Relaxed structures: La3Pd2Ag

One point defect at a time was put into La3Pd2Ag: Ag-on-Pd antisite; La-on-Ag antisite; La vacancy. The perfect cell has 24 atoms. Its lattice was held, and the atoms relaxed.

La3Pd2Ag (R-3c), relaxed in PBEsol:
{"group": "R-3c", "cell": {"a": 7.692, "c": 19.23}, "sites": [["Ag", "6b", 0, 0, 0], ["La", "18e", 0, 0.2918, 0.25], ["Pd", "12c", 0, 0, 0.1452]]}

La3Pd2Ag (R-3c), relaxed in r2SCAN+D3(BJ)-ATM:
{"group": "R-3c", "cell": {"a": 7.736, "c": 19.59}, "sites": [["Ag", "6b", 0, 0, 0], ["La", "18e", 0, 0.291, 0.25], ["Pd", "12c", 0, 0, 0.1442]]}

A neutral Ag-on-Pd antisite in La3Pd2Ag (R-3c), 24-atom cell, relaxed in r2SCAN:
24
Lattice="-7.7783 0 0 3.8891 -6.7362 0 0 4.4908 13.1029" pbc="T T T"
Ag 0 0 0.025
Pd -3.889 -2.245 0.443
La 2.32 -4.469 1.708
La -1.179 -2.492 1.708
La -5.03 0.225 1.708
Pd 0 0 2.868
Ag -3.889 -2.245 3.321
Pd 0 -4.491 3.699
La -2.743 -4.779 4.933
La 1.122 -1.972 4.933
La -2.269 0.014 4.933
Pd -3.889 -2.245 6.122
Ag 0 -4.491 6.537
Pd 0 0 6.987
La -1.621 -2.229 8.164
La -5.037 -0.289 8.164
La -1.12 2.518 8.164
Pd -3.889 2.245 9.34
Ag 0 0 9.829
Pd -3.889 -2.245 10.239
La 1.195 -2.625 11.421
La -2.871 0.278 11.421
La -6.103 2.347 11.421
Ag 0 0 12.597

A neutral Ag-on-Pd antisite in La3Pd2Ag (R-3c), 24-atom cell, relaxed in PBEsol:
24
Lattice="-7.6915 0 0 3.8458 -6.6611 0 0 4.4407 12.8199" pbc="T T T"
Ag 0 0 0.021
Pd -3.846 -2.22 0.421
La 2.296 -4.422 1.67
La -1.164 -2.462 1.67
La -4.977 0.223 1.67
Pd 0 0 2.823
Ag -3.846 -2.22 3.246
Pd 0 -4.441 3.601
La -2.711 -4.718 4.825
La 1.115 -1.954 4.825
La -2.25 0.011 4.825
Pd -3.846 -2.22 6.013
Ag 0 -4.441 6.393
Pd 0 0 6.811
La -1.597 -2.205 7.99
La -4.983 -0.28 7.99
La -1.111 2.486 7.99
Pd -3.846 2.22 9.157
Ag 0 0 9.609
Pd -3.846 -2.22 10.003
La 1.177 -2.587 11.178
La -2.829 0.274 11.178
La -6.04 2.313 11.178
Ag 0 0 12.344

A neutral Ag-on-Pd antisite in La3Pd2Ag (R-3c), 24-atom cell, relaxed in r2SCAN+D3(BJ)-ATM:
24
Lattice="-7.7358 0 0 3.8679 -6.6994 0 0 4.4663 13.0601" pbc="T T T"
Ag 0 0 0.024
Pd -3.868 -2.233 0.442
La 2.304 -4.445 1.701
La -1.17 -2.482 1.701
La -5.001 0.227 1.701
Pd 0 0 2.856
Ag -3.868 -2.233 3.308
Pd 0 -4.466 3.688
La -2.729 -4.754 4.916
La 1.115 -1.959 4.916
La -2.254 0.014 4.916
Pd -3.868 -2.233 6.101
Ag 0 -4.466 6.516
Pd 0 0 6.965
La -1.614 -2.217 8.138
La -5.009 -0.289 8.138
La -1.113 2.506 8.138
Pd -3.868 2.233 9.309
Ag 0 0 9.796
Pd -3.868 -2.233 10.207
La 1.186 -2.61 11.385
La -2.853 0.278 11.385
La -6.069 2.332 11.385
Ag 0 0 12.557

A neutral La-on-Ag antisite in La3Pd2Ag (R-3c), 24-atom cell, relaxed in r2SCAN (doubtful: the result may have an error that comes from the set-up or the analysis):
24
Lattice="-7.7783 0 0 3.8891 -6.7362 0 0 4.4908 13.1029" pbc="T T T"
Ag -0.075 -0.07 0.119
Pd -3.879 -2.247 0.531
La -5.019 0.271 1.62
La 2.259 -4.528 1.718
La -1.157 -2.558 1.664
Pd -0.013 -0.024 2.923
Ag -3.908 -2.226 3.29
Pd -0.014 -4.513 3.66
La -2.77 -4.762 4.876
La 1.107 -1.943 4.892
La -2.267 0.005 4.981
Pd -3.869 -2.164 6.044
Ag -0.094 -4.476 6.455
Pd 0.036 -0.041 7.017
La 2.599 -3.956 7.855
La -1.653 -2.442 8.231
La -4.873 -0.192 8.189
Pd -3.713 2.112 9.477
La -0.314 0.598 9.83
Pd -3.877 -2.5 10.212
La 1.272 -2.632 11.418
La -2.992 0.129 11.657
La -6.025 2.379 11.696
Pd 0 -0.028 12.695

A neutral La-on-Ag antisite in La3Pd2Ag (R-3c), 24-atom cell, relaxed in PBEsol (doubtful: the result may have an error that comes from the set-up or the analysis):
24
Lattice="-7.6915 0 0 3.8458 -6.6611 0 0 4.4407 12.8199" pbc="T T T"
Ag -0.079 -0.096 0.078
Pd -3.817 -2.219 0.492
La -1.126 -2.544 1.621
La -4.976 0.247 1.598
La 2.259 -4.482 1.67
Pd -0.009 -0.033 2.859
Ag -3.844 -2.204 3.219
Pd -0.011 -4.467 3.579
La -2.74 -4.71 4.779
La 1.103 -1.94 4.786
La -2.237 0.029 4.872
Pd -3.806 -2.11 5.937
Ag -0.116 -4.423 6.351
Pd 0.038 -0.053 6.852
La 2.577 -3.918 7.656
La -4.867 -0.194 8.033
La -1.636 -2.363 8.071
Pd -3.655 2.089 9.259
La -0.35 0.664 9.636
Pd -3.855 -2.488 9.995
La 1.215 -2.571 11.162
La -2.929 0.116 11.404
La -5.953 2.311 11.421
Pd 0.014 -0.049 12.458

A neutral La-on-Ag antisite in La3Pd2Ag (R-3c), 24-atom cell, relaxed in r2SCAN+D3(BJ)-ATM (doubtful: the result may have an error that comes from the set-up or the analysis):
24
Lattice="-7.7358 0 0 3.8679 -6.6994 0 0 4.4663 13.0601" pbc="T T T"
Ag -0.078 -0.074 0.106
Pd -3.854 -2.234 0.526
La -4.994 0.268 1.615
La 2.249 -4.505 1.713
La -1.145 -2.55 1.658
Pd -0.012 -0.028 2.905
Ag -3.881 -2.212 3.279
Pd -0.013 -4.492 3.657
La -2.757 -4.74 4.86
La 1.102 -1.936 4.875
La -2.251 0.009 4.968
Pd -3.842 -2.147 6.026
Ag -0.102 -4.451 6.446
Pd 0.04 -0.045 6.989
La 2.589 -3.937 7.823
La -1.644 -2.411 8.213
La -4.858 -0.196 8.171
Pd -3.692 2.102 9.441
La -0.32 0.61 9.797
Pd -3.861 -2.487 10.182
La 1.25 -2.606 11.376
La -2.962 0.131 11.615
La -5.993 2.352 11.651
Pd 0.005 -0.032 12.662

A neutral La vacancy in La3Pd2Ag (R-3c), 24-atom cell, relaxed in r2SCAN:
{"group": "C2", "cell": {"a": 13.472, "b": 7.778, "c": 13.851, "beta": 108.92}, "sites": [["Ag", "4c", 0.1158, 0.3734, 0.3841], ["Ag", "4c", 0.1291, 0.8796, 0.8762], ["La", "2a", 0, 0.6702, 0], ["La", "4c", 0.1026, 0.0235, 0.2546], ["La", "4c", 0.1064, 0.5196, 0.7517], ["La", "4c", 0.1453, 0.2299, 0.9992], ["La", "4c", 0.1456, 0.7418, 0.5035], ["La", "4c", 0.2481, 0.5824, 0.261], ["Pd", "4c", 0.0538, 0.3748, 0.1617], ["Pd", "4c", 0.0554, 0.8523, 0.6635], ["Pd", "4c", 0.1952, 0.8729, 0.0946], ["Pd", "4c", 0.1985, 0.3813, 0.5927]]}

A neutral La vacancy in La3Pd2Ag (R-3c), 24-atom cell, relaxed in PBEsol:
{"group": "C2", "cell": {"a": 13.322, "b": 7.692, "c": 13.567, "beta": 109.11}, "sites": [["Ag", "4c", 0.1153, 0.6212, 0.8832], ["Ag", "4c", 0.1282, 0.1299, 0.3755], ["La", "2b", 0, 0.9194, 0.5], ["La", "4c", 0.1034, 0.2725, 0.7538], ["La", "4c", 0.1056, 0.773, 0.2515], ["La", "4c", 0.1455, 0.4801, 0.4994], ["La", "4c", 0.147, 0.9884, 0.0025], ["La", "4c", 0.2496, 0.8314, 0.7608], ["Pd", "4c", 0.0533, 0.1076, 0.1591], ["Pd", "4c", 0.0537, 0.6251, 0.6607], ["Pd", "4c", 0.1962, 0.1228, 0.5955], ["Pd", "4c", 0.1971, 0.6301, 0.0943]]}

A neutral La vacancy in La3Pd2Ag (R-3c), 24-atom cell, relaxed in r2SCAN+D3(BJ)-ATM:
{"group": "C2", "cell": {"a": 13.399, "b": 7.736, "c": 13.803, "beta": 108.88}, "sites": [["Ag", "4c", 0.1134, 0.371, 0.3844], ["Ag", "4c", 0.1291, 0.8805, 0.8757], ["La", "2a", 0, 0.6701, 0], ["La", "4c", 0.1031, 0.023, 0.2549], ["La", "4c", 0.1067, 0.5209, 0.7522], ["La", "4c", 0.145, 0.2303, 0.999], ["La", "4c", 0.1464, 0.7414, 0.5036], ["La", "4c", 0.2482, 0.5825, 0.2618], ["Pd", "4c", 0.054, 0.3747, 0.1619], ["Pd", "4c", 0.0546, 0.8551, 0.662], ["Pd", "4c", 0.195, 0.8729, 0.0943], ["Pd", "4c", 0.1958, 0.3794, 0.5925]]}
